Crystal record: Tb3Fe7C2 (P63/mmc)

The starting structure is that of Tm3Ni7B2 (P63/mmc), with Tm replaced by Tb, Ni replaced by Fe, and B replaced by C.

VASP relaxed the atoms and the lattice in PBE, with PBE PAW potentials (C, Fe_pv, Tb_3), a 520 eV cutoff, Gaussian smearing of 0.1 eV and 6×6×2 k-points along the computed cell's own vectors. The spins are collinear and spin–orbit coupling is left out, so no moment has an orbital part. An atom's moment is the part within a sphere round it, so the atoms' moments needn't add up to the cell's. In a test, such moments on V to Ni lay typically 0.2 to 0.4 μB from measured ordered moments. In a test, a search of spin orders like the one below ended with antiparallel spins for three in four known antiferromagnets, and with parallel ones for seven in eight ferromagnets.

Computing times, on virtual CPUs of a shared Intel Xeon server
Method | k-points | Work | Runs | Total CPU time
PBE (VASP) | 6×6×2 | 1 cell of 24 atoms, relaxed | 4 | 7.7 h
A total includes any relaxation, mostly from another method's geometry, and further runs for band edges, spin states, other properties or references, whose cells and meshes can differ.

The 4f electrons of Tb are frozen in the core, as in Tb³⁺, so no computed moment includes theirs. By Hund's rules the free ion has 9 μB, from spin and orbit together, and a crystal's field can lower that. The PBE formation energy is against the pure elements, each relaxed by the same method, and has no fitted corrections. In a test on known compounds, such values lay typically 0.05 eV per atom from measured enthalpies, and over 0.18 in one case of ten. It doesn't show whether the crystal is stable against other compounds.

The crystal is hexagonal, P63/mmc (No. 194), with a = 5.147 Å, c = 13.973 Å. These and the sites are of the conventional cell, and the computed one has 24 atoms.

Element | Site | Position | Spin moment in PBE, without the 4f electrons of Tb (μB)
C | 2c | 1/3, 2/3, 1/4 | −0.07
C | 2b | 0, 0, 1/4 | −0.09
Fe | 2a | 0, 0, 0 | 2.24
Fe | 12k | 0.1656, 0.3311, 0.1537 | 1.48
Tb | 4f | 2/3, 1/3, 0.0325 | −0.37
Tb | 2d | 2/3, 1/3, 1/4 | −0.28

Property | Method and value
Net spin moment of the 24-atom cell, without the 4f electrons of Tb | PBE gives 19.59 μB
Formation energy | PBE gives −0.099 eV/atom
Volume | PBE gives 13.36 Å³ per atom

In PBE the state given has antiparallel spins that don't cancel, and no gap or one of under 0.1 eV. Its spins started with sizes of 3 μB on Fe. The crystal was first relaxed from a start with parallel spins, and two other patterns of signs were then tried at that geometry. The first state is the one given. The nearest other had antiparallel spins that cancel, and lay 13 meV per atom of Fe above it. An order that wasn't tried may lie lower. The relaxation kept the symmetry of the atoms and their starting spins. Any distortions of under 0.02 Å were then averaged out.